In4Se3S (P2/m)

The starting structure is that of InSe (P6_3/mmc), with 1/4 of the Se replaced by S in one ordered arrangement.

HSE06+D3: hybrid DFT (VASP), gave the structure
r2SCAN+D3(BJ): meta-GGA DFT (our DFT code), relaxed for itself
PET-OMAD-S+D3(BJ): machine-learned potential, relaxed for itself

Computing times, on virtual CPUs of a shared AMD EPYC server
Method | k-points | One run
HSE06+D3 (VASP) | 3×4×1 | not given
r2SCAN+D3(BJ) (our DFT code) | 4×7×2 | 76 s on 2 CPUs
r2SCAN+rVV10 (VASP) | 4×7×2 | not given
HSE12s (our DFT code) | 3×4×1 | 66 s on 2 CPUs
PET-OMAD-S+D3(BJ) | n/a | under 1 s on 1 CPU
One run is the wall time to compute the 16-atom cell from scratch, at fixed geometry with those k-points, plus any analysis of its bands, orbitals and charges, which differs between methods. Semilocal runs correct the energies, forces and stresses of HSE06+D3 (VASP) and HSE12s (our DFT code) for a coarse k-mesh, and a single run's time leaves them out.

The formation energy's elemental references include the S8 molecule. HSE06+D3 (VASP): In tests on layered crystals, this functional mostly had a layer's own lattice within 1%, but put the layers 2 to 3% too far apart. The HSE06+D3 k-mesh is coarse, which can put its gap about 0.05 eV off.

The crystal is monoclinic (P2/m). Its primitive cell in POSCAR format:
In4Se3S
1.0
6.9053 0 -0.0163
0 3.9889 0
-0.0392 0 17.1193
S Se In
2 6 8
Direct
0.1712 0.5 0.3987
0.8288 0.5 0.6013
0.3282 0 0.5915
0.1677 0.5 0.0974
0.3329 0 0.9023
0.6671 0 0.0977
0.6718 0 0.4085
0.8323 0.5 0.9026
0.3342 0 0.335
0.1648 0.5 0.8283
0.1595 0.5 0.6655
0.3344 0 0.172
0.8405 0.5 0.3345
0.6656 0 0.828
0.6658 0 0.665
0.8352 0.5 0.1717

Band gap (eV): HSE06+D3 gives 1.41, r2SCAN+D3(BJ) gives 0.97
Formation energy (eV/atom): r2SCAN+D3(BJ) gives −0.687, PET-OMAD-S+D3(BJ) gives −0.465
Volume per atom (Å³): HSE06+D3 gives 29.47, r2SCAN+D3(BJ) gives 28.89, PET-OMAD-S+D3(BJ) gives 26.80
Bulk modulus (GPa): PET-OMAD-S+D3(BJ) gives 36

In HSE06+D3 the gap is direct. rVV10 in our DFT code disagrees on the band gap, giving 0.09 eV. Local-orbital LDA in the program GPAW disagrees on the band gap, giving 0.38 eV.

At 0 K, rVV10 in our DFT code finds no imaginary vibration at the zone centre.